Mg2Pd (I4/mcm)

This crystal was derived from Mg2Ni (I4/mcm) by replacing Ni by Pd.

r2SCAN: meta-GGA DFT (our DFT code), gave the structure
PBEsol: plane-wave DFT (our DFT code), relaxed for itself

Computing times, on virtual CPUs of a shared AMD EPYC server
Method | k-points | One run
r2SCAN (our DFT code) | 9×9×9 | 48 s on 1 CPU
PBEsol (our DFT code) | 9×9×9 | 19 s on 1 CPU
TPSS (VASP) | 9×9×9 | not given
HSE06 (our DFT code) | 7×7×7 | 55 s on 4 CPUs
N12-SX (VASP) | 8×8×8 | not given
One run is the wall time to compute the 6-atom cell from scratch, at fixed geometry with those k-points, plus any analysis of its bands, orbitals and charges, which differs between methods. N12-SX (VASP) takes its exact exchange from every second k-point along each axis.

The plasma energy is the unscreened one, from the bands' slopes on the Fermi surface, which was sampled on a fine grid of its own, and not on the k-mesh. It is not the plasmon's energy, which is shifted by transitions between bands. Among metals that have been measured, Drude fits to optical data mostly come within 10% of such values for simple and noble metals. They are up to about 40% lower for transition metals and their compounds, and lower still for strongly correlated ones. The mean over directions is a root mean square. The resistivity is only the part that phonons cause in a perfect, ordered crystal, by the Boltzmann equation with harmonic phonons and no thermal expansion. In tests, half of 74 compounds measured 1.1 to 2 times r2SCAN's value, or 1.2 to 2.1 times PBEsol's, in part from their defects. A quarter measured more, carbides often several times as much, and a few about a third less than was computed. The mean over directions is the inverse of the mean conductivity, and is near a polycrystal's value.

Formation energy (eV/atom): r2SCAN gives −0.529, PBEsol gives −0.520
Volume per atom (Å³): r2SCAN gives 18.80, PBEsol gives 18.68
Resistivity from phonons at 300 K (mean over directions), in μΩ cm: r2SCAN gives 9.01, PBEsol gives 7.48
Drude plasma energy (mean over directions), in eV: r2SCAN gives 4.61, PBEsol gives 5.13

It has no band gap in r2SCAN. It has none in HSE06 or N12-SX either. The force field EAM has no result, as it relaxes the crystal to another structure.

At 0 K, r2SCAN finds no imaginary vibration in a supercell of 48 atoms.

The crystal is tetragonal (I4/mcm). Its primitive cell in POSCAR format:
Mg2Pd
1.0
-3.1592 3.1592 2.8262
3.1592 -3.1592 2.8262
3.1592 3.1592 -2.8262
Mg Pd
4 2
Direct
0.6781 0.1781 0.8561
0.3219 0.8219 0.1439
0.1781 0.3219 0.5
0.8219 0.6781 0.5
0.25 0.25 0
0.75 0.75 0